Relaxed structures: CsMnC3N3

In CsMnC3N3, every Cs atom was replaced by K or Rb. Each began in the structure of CsMnC3N3, and the atoms and the lattice relaxed within its symmetry.

RbMnC3N3 (Fm-3m), held on the lattice of CsMnC3N3, spin-polarized, relaxed in PBEsol (VASP):
{"group": "Fm-3m", "cell": {"a": 9.963}, "sites": [["C", "24e", 0, 0, 0.1894], ["Mn", "4a", 0, 0, 0], ["Mn", "4b", 0, 0, 0.5], ["N", "24e", 0, 0, 0.3085], ["Rb", "8c", 0.25, 0.25, 0.25]]}
